Relaxed structures: C6H18Cl4P2Si

Hydrostatic pressure was applied to C6H18Cl4P2Si. The atoms and the lattice relaxed at each pressure.

C6H18Cl4P2Si (P21/c), relaxed in HSE06+D3 (VASP):
{"group": "P2_1/c", "cell": {"a": 6.547, "b": 8.179, "c": 13.117, "beta": 101.98}, "sites": [["C", "4e", 0.0013, 0.6406, 0.1384], ["C", "4e", 0.334, 0.6433, 0.7268], ["C", "4e", 0.3532, 0.6752, 0.0413], ["Cl", "4e", 0.1786, 0.1941, 0.1002], ["Cl", "4e", 0.231, 0.0019, 0.8993], ["H", "4e", 0.0717, 0.19, 0.3008], ["H", "4e", 0.0877, 0.5301, 0.167], ["H", "4e", 0.118, 0.1129, 0.4304], ["H", "4e", 0.2353, 0.5728, 0.7679], ["H", "4e", 0.2692, 0.6379, 0.9643], ["H", "4e", 0.397, 0.7489, 0.7739], ["H", "4e", 0.4084, 0.5671, 0.0877], ["H", "4e", 0.461, 0.5665, 0.7126], ["H", "4e", 0.4847, 0.7483, 0.5326], ["P", "4e", 0.179, 0.7109, 0.6043], ["Si", "2a", 0, 0, 0]]}

C6H18Cl4P2Si (P21/c), relaxed in rVV10 (our DFT code):
{"group": "P2_1/c", "cell": {"a": 6.492, "b": 8.135, "c": 13.029, "beta": 101.68}, "sites": [["C", "4e", 0.0017, 0.1363, 0.3595], ["C", "4e", 0.3381, 0.6435, 0.7305], ["C", "4e", 0.3592, 0.6715, 0.0413], ["Cl", "4e", 0.1829, 0.2004, 0.1032], ["Cl", "4e", 0.2397, 0.0016, 0.8967], ["H", "4e", 0.0747, 0.1865, 0.2974], ["H", "4e", 0.0855, 0.524, 0.1687], ["H", "4e", 0.1225, 0.1097, 0.4291], ["H", "4e", 0.237, 0.573, 0.7723], ["H", "4e", 0.2742, 0.6344, 0.9633], ["H", "4e", 0.4027, 0.7496, 0.2777], ["H", "4e", 0.4137, 0.5619, 0.0882], ["H", "4e", 0.4661, 0.5651, 0.7155], ["H", "4e", 0.4926, 0.7493, 0.0327], ["P", "4e", 0.1809, 0.713, 0.606], ["Si", "2a", 0, 0, 0]]}

C6H18Cl4P2Si (P21/c), relaxed in r2SCAN+D3(BJ) (our DFT code):
{"group": "P2_1/c", "cell": {"a": 6.478, "b": 8.14, "c": 13.047, "beta": 101.92}, "sites": [["C", "4e", 0.0008, 0.1392, 0.3612], ["C", "4e", 0.3354, 0.6435, 0.7282], ["C", "4e", 0.3558, 0.6744, 0.0405], ["Cl", "4e", 0.1828, 0.1964, 0.1016], ["Cl", "4e", 0.2351, 0.0011, 0.8976], ["H", "4e", 0.0727, 0.1887, 0.2994], ["H", "4e", 0.0865, 0.528, 0.1668], ["H", "4e", 0.1223, 0.1124, 0.43], ["H", "4e", 0.2345, 0.5731, 0.7691], ["H", "4e", 0.271, 0.6389, 0.9628], ["H", "4e", 0.3981, 0.7499, 0.7752], ["H", "4e", 0.4097, 0.5649, 0.0865], ["H", "4e", 0.4638, 0.5662, 0.7143], ["H", "4e", 0.4892, 0.7488, 0.5325], ["P", "4e", 0.1795, 0.7114, 0.6045], ["Si", "2a", 0, 0, 0]]}

C6H18Cl4P2Si (P21/c), at 0.5 GPa, relaxed in HSE06+D3 (VASP):
{"group": "P2_1/c", "cell": {"a": 6.451, "b": 8.084, "c": 12.974, "beta": 102.01}, "sites": [["C", "4e", 0.0015, 0.1387, 0.3604], ["C", "4e", 0.3366, 0.6435, 0.7294], ["C", "4e", 0.3566, 0.672, 0.0422], ["Cl", "4e", 0.1803, 0.1969, 0.1013], ["Cl", "4e", 0.2345, 0.0011, 0.8985], ["H", "4e", 0.0744, 0.1888, 0.2986], ["H", "4e", 0.085, 0.5262, 0.168], ["H", "4e", 0.123, 0.1121, 0.43], ["H", "4e", 0.2359, 0.572, 0.7705], ["H", "4e", 0.2713, 0.6346, 0.9643], ["H", "4e", 0.4001, 0.75, 0.2772], ["H", "4e", 0.4116, 0.5626, 0.0892], ["H", "4e", 0.4657, 0.566, 0.7152], ["H", "4e", 0.4904, 0.7491, 0.0336], ["P", "4e", 0.1802, 0.7123, 0.6057], ["Si", "2a", 0, 0, 0]]}

C6H18Cl4P2Si (P21/c), at 0.5 GPa, relaxed in rVV10 (our DFT code):
{"group": "P2_1/c", "cell": {"a": 6.415, "b": 8.04, "c": 12.932, "beta": 101.77}, "sites": [["C", "4e", 0.0039, 0.1352, 0.3577], ["C", "4e", 0.3408, 0.6428, 0.7326], ["C", "4e", 0.3616, 0.668, 0.0427], ["Cl", "4e", 0.1847, 0.2035, 0.1034], ["Cl", "4e", 0.2427, 0.0001, 0.8965], ["H", "4e", 0.0762, 0.1865, 0.2948], ["H", "4e", 0.0828, 0.5208, 0.1702], ["H", "4e", 0.1273, 0.1096, 0.4278], ["H", "4e", 0.2382, 0.5713, 0.7743], ["H", "4e", 0.2755, 0.6312, 0.9639], ["H", "4e", 0.406, 0.7495, 0.2806], ["H", "4e", 0.415, 0.5565, 0.0898], ["H", "4e", 0.4703, 0.5637, 0.7175], ["H", "4e", 0.4976, 0.7457, 0.0344], ["P", "4e", 0.1821, 0.714, 0.6074], ["Si", "2a", 0, 0, 0]]}

C6H18Cl4P2Si (P21/c), at 0.5 GPa, relaxed in r2SCAN+D3(BJ) (our DFT code):
{"group": "P2_1/c", "cell": {"a": 6.387, "b": 8.041, "c": 12.929, "beta": 101.96}, "sites": [["C", "4e", 0.0034, 0.1374, 0.3598], ["C", "4e", 0.3379, 0.6435, 0.7306], ["C", "4e", 0.3591, 0.6708, 0.0416], ["Cl", "4e", 0.185, 0.1992, 0.1022], ["Cl", "4e", 0.2384, 0.5, 0.3971], ["H", "4e", 0.0749, 0.1877, 0.2971], ["H", "4e", 0.0837, 0.5239, 0.1678], ["H", "4e", 0.1274, 0.1117, 0.4292], ["H", "4e", 0.235, 0.5721, 0.7714], ["H", "4e", 0.2733, 0.636, 0.9629], ["H", "4e", 0.4011, 0.7491, 0.2784], ["H", "4e", 0.4117, 0.5591, 0.0877], ["H", "4e", 0.4684, 0.5654, 0.7168], ["H", "4e", 0.4955, 0.7476, 0.0342], ["P", "4e", 0.1809, 0.7128, 0.6059], ["Si", "2a", 0, 0, 0]]}

C6H18Cl4P2Si (P21/c), at 1 GPa, relaxed in HSE06+D3 (VASP):
{"group": "P2_1/c", "cell": {"a": 6.378, "b": 8.005, "c": 12.857, "beta": 102.01}, "sites": [["C", "4e", 0.0033, 0.1369, 0.3593], ["C", "4e", 0.3384, 0.6435, 0.7315], ["C", "4e", 0.3595, 0.6696, 0.043], ["Cl", "4e", 0.1823, 0.1991, 0.1018], ["Cl", "4e", 0.2375, 0.0007, 0.8981], ["H", "4e", 0.0771, 0.1879, 0.2971], ["H", "4e", 0.0835, 0.5231, 0.1692], ["H", "4e", 0.1258, 0.1106, 0.4298], ["H", "4e", 0.2359, 0.5718, 0.7728], ["H", "4e", 0.2736, 0.6324, 0.9643], ["H", "4e", 0.4029, 0.7491, 0.2798], ["H", "4e", 0.4141, 0.5589, 0.0903], ["H", "4e", 0.4687, 0.5649, 0.7173], ["H", "4e", 0.4953, 0.7471, 0.0346], ["P", "4e", 0.1813, 0.7133, 0.6067], ["Si", "2a", 0, 0, 0]]}

C6H18Cl4P2Si (P21/c), at 1 GPa, relaxed in rVV10 (our DFT code):
{"group": "P2_1/c", "cell": {"a": 6.354, "b": 7.975, "c": 12.841, "beta": 101.79}, "sites": [["C", "4e", 0.0059, 0.1338, 0.3571], ["C", "4e", 0.3419, 0.6429, 0.7343], ["C", "4e", 0.3639, 0.6658, 0.0433], ["Cl", "4e", 0.1862, 0.2052, 0.104], ["Cl", "4e", 0.245, 0.5004, 0.396], ["H", "4e", 0.0784, 0.1857, 0.2937], ["H", "4e", 0.0808, 0.518, 0.1706], ["H", "4e", 0.1305, 0.109, 0.4279], ["H", "4e", 0.2377, 0.571, 0.776], ["H", "4e", 0.2774, 0.6298, 0.9637], ["H", "4e", 0.4074, 0.7486, 0.2828], ["H", "4e", 0.4163, 0.5529, 0.0905], ["H", "4e", 0.4728, 0.5632, 0.7194], ["H", "4e", 0.498, 0.2437, 0.4643], ["P", "4e", 0.1829, 0.715, 0.6082], ["Si", "2a", 0, 0, 0]]}

C6H18Cl4P2Si (P21/c), at 1 GPa, relaxed in r2SCAN+D3(BJ) (our DFT code):
{"group": "P2_1/c", "cell": {"a": 6.319, "b": 7.966, "c": 12.824, "beta": 101.97}, "sites": [["C", "4e", 0.0053, 0.1355, 0.3591], ["C", "4e", 0.3394, 0.6438, 0.7325], ["C", "4e", 0.3618, 0.6682, 0.0422], ["Cl", "4e", 0.1865, 0.2012, 0.1029], ["Cl", "4e", 0.2411, 0.5004, 0.3966], ["H", "4e", 0.0772, 0.1863, 0.2958], ["H", "4e", 0.0818, 0.5204, 0.1683], ["H", "4e", 0.1307, 0.1105, 0.4292], ["H", "4e", 0.2345, 0.5721, 0.7732], ["H", "4e", 0.2755, 0.6343, 0.9625], ["H", "4e", 0.4032, 0.748, 0.2808], ["H", "4e", 0.4134, 0.5549, 0.0882], ["H", "4e", 0.4711, 0.5646, 0.7189], ["H", "4e", 0.4996, 0.2452, 0.4647], ["P", "4e", 0.1819, 0.7141, 0.6067], ["Si", "2a", 0, 0, 0]]}

C6H18Cl4P2Si (P21/c), at 2 GPa, relaxed in HSE06+D3 (VASP):
{"group": "P2_1/c", "cell": {"a": 6.272, "b": 7.884, "c": 12.681, "beta": 102.01}, "sites": [["C", "4e", 0.0057, 0.1337, 0.3584], ["C", "4e", 0.3415, 0.6439, 0.7344], ["C", "4e", 0.3638, 0.666, 0.0435], ["Cl", "4e", 0.1838, 0.2021, 0.1033], ["Cl", "4e", 0.2419, 0.0005, 0.8973], ["H", "4e", 0.0806, 0.1855, 0.2954], ["H", "4e", 0.0814, 0.5176, 0.1702], ["H", "4e", 0.1299, 0.1081, 0.4301], ["H", "4e", 0.2363, 0.5717, 0.7759], ["H", "4e", 0.277, 0.6305, 0.9632], ["H", "4e", 0.4073, 0.7474, 0.2834], ["H", "4e", 0.4166, 0.5523, 0.0905], ["H", "4e", 0.4735, 0.5637, 0.7201], ["H", "4e", 0.4968, 0.2439, 0.4637], ["P", "4e", 0.1831, 0.7152, 0.608], ["Si", "2a", 0, 0, 0]]}

C6H18Cl4P2Si (P21/c), at 2 GPa, relaxed in rVV10 (our DFT code):
{"group": "P2_1/c", "cell": {"a": 6.258, "b": 7.871, "c": 12.691, "beta": 101.7}, "sites": [["C", "4e", 0.0083, 0.1321, 0.356], ["C", "4e", 0.344, 0.6424, 0.7367], ["C", "4e", 0.3674, 0.6627, 0.044], ["Cl", "4e", 0.1874, 0.2083, 0.1045], ["Cl", "4e", 0.249, 0.5011, 0.3953], ["H", "4e", 0.0788, 0.5146, 0.1724], ["H", "4e", 0.0829, 0.1853, 0.2924], ["H", "4e", 0.1336, 0.107, 0.4278], ["H", "4e", 0.2368, 0.571, 0.7788], ["H", "4e", 0.2802, 0.6283, 0.9631], ["H", "4e", 0.4116, 0.748, 0.2856], ["H", "4e", 0.4175, 0.5472, 0.0909], ["H", "4e", 0.4758, 0.5603, 0.7219], ["H", "4e", 0.4909, 0.2404, 0.4628], ["P", "4e", 0.1844, 0.716, 0.6094], ["Si", "2a", 0, 0, 0]]}

C6H18Cl4P2Si (P21/c), at 2 GPa, relaxed in r2SCAN+D3(BJ) (our DFT code):
{"group": "P2_1/c", "cell": {"a": 6.221, "b": 7.853, "c": 12.665, "beta": 101.98}, "sites": [["C", "4e", 0.0076, 0.1333, 0.3578], ["C", "4e", 0.3418, 0.6432, 0.7354], ["C", "4e", 0.3656, 0.6646, 0.0431], ["Cl", "4e", 0.1878, 0.2046, 0.1037], ["Cl", "4e", 0.2454, 0.5009, 0.396], ["H", "4e", 0.08, 0.5164, 0.1702], ["H", "4e", 0.0808, 0.1854, 0.2939], ["H", "4e", 0.1342, 0.1085, 0.429], ["H", "4e", 0.2338, 0.5711, 0.7761], ["H", "4e", 0.2782, 0.6322, 0.9622], ["H", "4e", 0.4067, 0.7475, 0.2846], ["H", "4e", 0.4153, 0.5486, 0.089], ["H", "4e", 0.4753, 0.5624, 0.7222], ["H", "4e", 0.4921, 0.2416, 0.4629], ["P", "4e", 0.1838, 0.7154, 0.6082], ["Si", "2a", 0, 0, 0]]}
